Relaxed structures: Sn4Re4AsS15

A second As atom was put on S sites at different distances from the first, in As-doped SnReS4. All runs used one cell of 24 atoms, in which the atoms and the lattice relaxed.

Sn4Re4AsS15 (P3m1), relaxed in PBE+D3(BJ):
{"group": "P3m1", "cell": {"a": 6.821, "c": 11.651}, "sites": [["As", "1a", 0, 0, 0.362], ["Re", "1c", "2/3", "1/3", 0.5009], ["Re", "3d", 0.173, 0.346, 0.5006], ["S", "1a", 0, 0, 0.6123], ["S", "1c", "2/3", "1/3", 0.1404], ["S", "1c", "2/3", "1/3", 0.8584], ["S", "3d", 0.1639, 0.3278, 0.8613], ["S", "3d", 0.1688, 0.3376, 0.1439], ["S", "3d", 0.5012, 0.0025, 0.3779], ["S", "3d", 0.5015, 0.0029, 0.623], ["Sn", "1a", 0, 0, 0.0071], ["Sn", "3d", 0.0002, 0.5001, 0.9996]]}

Sn2Re2AsS7 (P3m1), close pair, relaxed in PBE+D3(BJ):
{"group": "P3m1", "cell": {"a": 6.803, "c": 11.715}, "sites": [["As", "1a", 0, 0, 0.365], ["As", "1a", 0, 0, 0.6349], ["Re", "1c", "2/3", "1/3", 0.5], ["Re", "3d", 0.173, 0.3461, 0.5], ["S", "1c", "2/3", "1/3", 0.1404], ["S", "1c", "2/3", "1/3", 0.8596], ["S", "3d", 0.1666, 0.3332, 0.8593], ["S", "3d", 0.1666, 0.3332, 0.1407], ["S", "3d", 0.5018, 0.0036, 0.623], ["S", "3d", 0.5018, 0.0037, 0.377], ["Sn", "1a", 0, 0, 0.0001], ["Sn", "3d", 0.0002, 0.5001, 0]]}

Sn2Re2AsS7 (Cm), middle pair, relaxed in PBE+D3(BJ):
{"group": "Cm", "cell": {"a": 11.781, "b": 6.796, "c": 11.68, "beta": 90.16}, "sites": [["As", "2a", 0.0015, 0.5, 0.6399], ["As", "2a", 0.0017, 0, 0.6399], ["Re", "2a", 0.1723, 0.5, 0.4991], ["Re", "2a", 0.1724, 0, 0.499], ["Re", "4b", 0.4126, 0.2501, 0.4976], ["S", "2a", 0.0016, 0.5, 0.3827], ["S", "2a", 0.0017, 0, 0.3827], ["S", "2a", 0.1637, 0.5, 0.1397], ["S", "2a", 0.1637, 0, 0.1397], ["S", "2a", 0.1679, 0, 0.8573], ["S", "2a", 0.1679, 0.5, 0.8573], ["S", "4b", 0.2486, 0.2501, 0.3749], ["S", "4b", 0.2499, 0.25, 0.6231], ["S", "4b", 0.4131, 0.25, 0.8539], ["S", "4b", 0.4197, 0.25, 0.1365], ["Sn", "2a", 0.4994, 0, 0.9935], ["Sn", "2a", 0.4994, 0.5, 0.9935], ["Sn", "4b", 0.2495, 0.25, 0.0017]]}

Sn2Re2AsS7 (Cm), far pair, relaxed in PBE+D3(BJ):
{"group": "Cm", "cell": {"a": 11.768, "b": 6.803, "c": 11.658, "beta": 90.01}, "sites": [["As", "2a", 0.0001, 0.5, 0.641], ["As", "2a", 0.0002, 0, 0.359], ["Re", "2a", 0.1708, 0.5, 0.4992], ["Re", "2a", 0.1709, 0, 0.5008], ["Re", "4b", 0.4121, 0.2501, 0.5], ["S", "2a", 0.0005, 0.5, 0.383], ["S", "2a", 0.0006, 0, 0.617], ["S", "2a", 0.1645, 0.5, 0.1384], ["S", "2a", 0.1646, 0, 0.8616], ["S", "2a", 0.1695, 0.5, 0.8558], ["S", "2a", 0.1696, 0, 0.1442], ["S", "4b", 0.2482, 0.2485, 0.3759], ["S", "4b", 0.2482, 0.2515, 0.6241], ["S", "4b", 0.4174, 0.2566, 0.8583], ["S", "4b", 0.4174, 0.2434, 0.1417], ["Sn", "2a", 0.0004, 0.5, 0.993], ["Sn", "2a", 0.0004, 0, 0.0069], ["Sn", "4b", 0.2507, 0.25, 0]]}

SnReS4 (P3m1), relaxed in PBE+D3(BJ):
{"group": "P3m1", "cell": {"a": 6.828, "c": 11.669}, "sites": [["Re", "1c", "2/3", "1/3", 0.5], ["Re", "3d", 0.1694, 0.3387, 0.5], ["S", "1a", 0, 0, 0.3808], ["S", "1a", 0, 0, 0.6191], ["S", "1c", "2/3", "1/3", 0.1408], ["S", "1c", "2/3", "1/3", 0.8592], ["S", "3d", 0.1666, 0.3333, 0.8591], ["S", "3d", 0.1667, 0.3333, 0.1409], ["S", "3d", 0.5007, 0.0013, 0.6211], ["S", "3d", 0.5007, 0.0013, 0.3789], ["Sn", "1a", 0, 0, 0], ["Sn", "3d", 0.0001, 0.5, 0]]}
